Computed properties of Ir3Zn (P4/mmm)

Ir3Zn was derived from Co3Zn (P4/mmm) by replacing Co by Ir.

How was it computed?
r2SCAN: meta-GGA DFT (our DFT code), gave the structure
HSE06: hybrid DFT (our DFT code), relaxed for itself
PBEsol: plane-wave DFT (our DFT code), relaxed for itself
MACE-MPA-0: machine-learned potential, relaxed for itself

Computing times, on virtual CPUs of a shared AMD EPYC server
Method | k-points | One run
r2SCAN (our DFT code) | 15×15×5 | 24 s on 1 CPU
r2SCAN (GPAW) | 15×15×5 | not given
PBEsol (our DFT code) | 15×15×5 | 20 s on 1 CPU
r2SCAN+SOC (VASP) | 15×15×5 | not given
SCAN (VASP) | 15×15×5 | not given
SCAN+rVV10 (VASP) | 15×15×5 | not given
HSE06 (our DFT code) | 12×12×4 | 58 s on 4 CPUs
MACE-MPA-0 | n/a | under 1 s on 1 CPU
One run is the wall time to compute the 4-atom cell from scratch, at fixed geometry with those k-points, plus any analysis of its bands, orbitals and charges, which differs between methods.

HSE06 tends to make a metal's bands too wide and its moments too large, so a GGA is often nearer to measurement. The density of states is a broadened average over interpolated bands, and can be 20% or more from the value at the Fermi level itself.

Where are the atoms?
{"space_group": "P4/mmm (No. 123)", "abc_angstrom": [2.733, 2.733, 7.519], "angles": [90, 90, 90], "sites": [["Ir", "1a", 0, 0, 0], ["Ir", "2h", 0.5, 0.5, 0.2481], ["Zn", "1b", 0, 0, 0.5]]}

What is known of its stability?
At 0 K, r2SCAN finds no imaginary vibration at the zone centre.

What does the calculation predict?
Property | Method and value
Formation energy (eV/atom) | r2SCAN gives −0.073, HSE06 gives −0.089, PBEsol gives −0.048, MACE-MPA-0 gives −0.046
Volume per atom (Å³) | r2SCAN gives 14.04, HSE06 gives 13.96, PBEsol gives 13.88, MACE-MPA-0 gives 14.37
Bulk modulus (GPa) | HSE06 gives 280, PBEsol gives 284, MACE-MPA-0 gives 268
Density of states at E_F (states/eV per atom) | r2SCAN gives 0.64, HSE06 gives 0.51, PBEsol gives 0.67
Shear modulus (GPa) | HSE06 gives 146, PBEsol gives 140, MACE-MPA-0 gives 116
Debye temperature from elasticity (K) | HSE06 gives 381, PBEsol gives 373, MACE-MPA-0 gives 343

It has no band gap in r2SCAN, and the states at the Fermi level are mainly Ir d. It has none in HSE06 either.